NbCoNiAl (F-43m)

The starting structure is a calculated one from the Open Quantum Materials Database.

How was it computed?
Structure relaxed by PBEsol in the program VASP. Relaxed separately: the machine-learned potential SevenNet-l3i5.

Computing times, on virtual CPUs of a shared Intel Xeon server
Method | k-points | One run
PBEsol (VASP) | 10×10×10 | not given
revTPSS (VASP) | 10×10×10 | not given
SevenNet-l3i5 | n/a | under 1 s on 1 CPU
PBEsol+DMFT (w2dynamics) | 16×16×16 | 19 min on 8 CPUs
One run is the wall time to compute the 4-atom cell from scratch, at fixed geometry with those k-points, plus any analysis of its bands, orbitals and charges, which differs between methods. DMFT's k-points and times are for primitive cells, which can have fewer atoms, and one run covers its bands and all the iterations of its loop.

The orbital moments come from the runs for the magnetic anisotropy, which add spin-orbit coupling to each method's collinear density on a finer k-mesh than the one listed (in the first method, 13×13×13), with the spins along a cube axis. The element is Co. Such a moment is a mean over its atoms, is positive along an atom's spin, and counts only what lies near the atom, in a way that differs between programs. In tests, PBEsol's were about right for Ni, but 25 to 40% below the measured ones for Fe and Co. Bulk NbCoNiAl was computed with parallel spins. At its relaxed geometry under PBEsol, the lower of two antiparallel starts ends within 15 meV per magnetic atom, so the true order is left open.

Where are the atoms?
data_NbCoNiAl
_symmetry_space_group_name_H-M 'F-43m'
_symmetry_Int_Tables_number 216
_cell_length_a 5.902
_cell_length_b 5.902
_cell_length_c 5.902
_cell_angle_alpha 90
_cell_angle_beta 90
_cell_angle_gamma 90
loop_
_atom_site_label
_atom_site_fract_x
_atom_site_fract_y
_atom_site_fract_z
Al1 0 0 0.5
Co1 0.25 0.25 0.25
Ni1 0.25 0.25 0.75
Nb1 0 0 0

What does the calculation predict?
Property | Method and value
Formation energy (eV/atom) | PBEsol gives −0.417, SevenNet-l3i5 gives −0.455
Spin moment per atom (μB) | PBEsol gives 0.18
Volume per atom (Å³) | PBEsol gives 12.85, SevenNet-l3i5 gives 13.27
Orbital moment of the most magnetic element (μB) | PBEsol gives 0.023

It has no band gap in PBEsol, and the states at the Fermi level are mainly Co d and Ni d. All-electron LDA in the program FLEUR disagrees on the spin moment per atom, giving 0.00 μB. LDA in the program GPAW disagrees on the spin moment per atom, giving 0.00 μB. The hybrid HSE06 in the program VASP has no result, as it failed a test of convergence. Dynamical mean-field theory (PBEsol+DMFT in w2dynamics; U = 7.3 eV and J = 0.88 eV on Co d; U = 3 eV and J = 0.48 eV on Nb d; U = 8.5 eV and J = 0.93 eV on Ni d) describes the paramagnet at 600 K. Such results depend on U and J. The paramagnet is a Fermi liquid. It has a mass enhancement of 1.5 and no large unscreened d moment.

What is known of its stability?
At 0 K, PBEsol finds no imaginary vibration at the zone centre, though SevenNet-l3i5 finds it unstable, with imaginary vibration at the zone centre (down to 45i cm⁻¹).